Computed properties of ScPb2AsS6 (Fm-3m)

The starting structure is that of ScPb2TaO6 (Fm-3m), with Ta replaced by As and O replaced by S.

How was it computed?
The geometry is from PBEsol (GPAW, 550 eV cutoff) under symmetry constraints. Values from the machine-learned potential PET-OMAD-S follow a separate relaxation.

Computing times, on virtual CPUs of a shared server
Method | k-points | One run
PBEsol (GPAW) | 6×6×6 | 2.2 min on 2 CPUs
r2SCAN (VASP) | 6×6×6 | not given
HSE06 (VASP) | 3×3×3 | not given
PET-OMAD-S | n/a | under 1 s on 1 CPU
One run is the wall time to compute the 10-atom cell from scratch, at fixed geometry with those k-points, plus any analysis of its bands, orbitals and charges, which differs between methods.

A machine-learned potential finds that this structure, once disturbed, distorts and gains at least 238 meV per atom. The density of states is a broadened average over interpolated bands, and can be 20% or more from the value at the Fermi level itself. The formation energy's elemental references include the S8 molecule.

Where are the atoms?
The crystal is cubic (Fm-3m). Its primitive cell in fractional coordinates:
a, b, c = 6.769, 6.769, 6.769 Å; α, β, γ = 60°, 60°, 60°
S 0.2552 0.2552 0.7448
S 0.7448 0.7448 0.2552
S 0.7448 0.2552 0.7448
S 0.2552 0.7448 0.2552
S 0.2552 0.7448 0.7448
S 0.7448 0.2552 0.2552
Sc 0 0 0
As 0.5 0.5 0.5
Pb 0.25 0.25 0.25
Pb 0.75 0.75 0.75

What does the calculation predict?
Property | Method and value
Formation energy (eV/atom) | PBEsol gives −0.403, PET-OMAD-S gives −0.387
Volume per atom (Å³) | PBEsol gives 21.94, PET-OMAD-S gives 21.97
Density of states at E_F (states/eV per atom) | PBEsol gives 0.55

It has no band gap in PBEsol, and the states at the Fermi level are mainly S p.

What is known of its stability?
At 0 K, PET-OMAD-S finds it unstable, with imaginary vibration at the zone centre (down to 157i cm⁻¹).